Zr6PtIn (Pm-3)

The starting structure is a calculated one from the Alexandria database (agm003763613).

How was it computed?
Our DFT code relaxed the cell in r2SCAN, with our DFT code's soft PAW datasets, plane waves to 500 eV, Gaussian smearing of 0.1 eV. A copy was also relaxed with the hybrid HSE06 (our DFT code).

Computing times, on virtual CPUs of a shared AMD EPYC server
Method | k-points | One run
r2SCAN (our DFT code) | 7×7×7 | 37 s on 1 CPU
SCAN+rVV10 (VASP) | 7×7×7 | not given
r2SCAN+SOC (our DFT code) | 7×7×7 | 75 s on 1 CPU
HSE06 (our DFT code) | 6×6×6 | 40 s on 6 CPUs
HSE12 (our DFT code) | 6×6×6 | 41 s on 6 CPUs
One run is the wall time to compute the 8-atom cell from scratch, at fixed geometry with those k-points, plus any analysis of its bands, orbitals and charges, which differs between methods.

The resistivity is only the part that phonons cause in a perfect, ordered crystal, by the Boltzmann equation with harmonic phonons and no thermal expansion. In tests, half of 74 compounds measured 1.1 to 2 times r2SCAN's value, or 1.2 to 2.1 times PBEsol's, in part from their defects. A quarter measured more, carbides often several times as much, and a few about a third less than was computed. Spin-orbit coupling is left out, and can matter with Pt: in tests with Ta, W, Re, Ir and Pt, leaving it out put the resistivity 4 to 36% low. With a mean free path under about 3 nm a real metal's resistivity begins to saturate. That is left out, and may be why PBEsol puts titanium's and vanadium's about 25% high. Vanadium's is 60% high in r2SCAN, which makes its coupling too strong. HSE06 tends to make a metal's bands too wide and its moments too large, so a GGA is often nearer to measurement.

Where are the atoms?
data_Zr6PtIn
_symmetry_space_group_name_H-M 'Pm-3'
_symmetry_Int_Tables_number 200
_cell_length_a 5.534
_cell_length_b 5.534
_cell_length_c 5.534
_cell_angle_alpha 90
_cell_angle_beta 90
_cell_angle_gamma 90
loop_
_atom_site_label
_atom_site_fract_x
_atom_site_fract_y
_atom_site_fract_z
Zr1 0 0.5 0.2424
In1 0.5 0.5 0.5
Pt1 0 0 0

What is known of its stability?
At 0 K, r2SCAN finds no imaginary vibration in a supercell of 64 atoms.

What does the calculation predict?
Method | Formation energy (eV/atom) | Volume per atom (Å³) | Resistivity from phonons at 300 K (mean over directions), in μΩ cm | Bulk modulus (GPa)
r2SCAN | −0.443 | 21.19 | 91.8 | n/a
HSE06 | −0.427 | 21.16 | n/a | 115

It has no band gap in r2SCAN, and the states at the Fermi level are mainly Zr d. It has none in HSE06 or HSE12 either.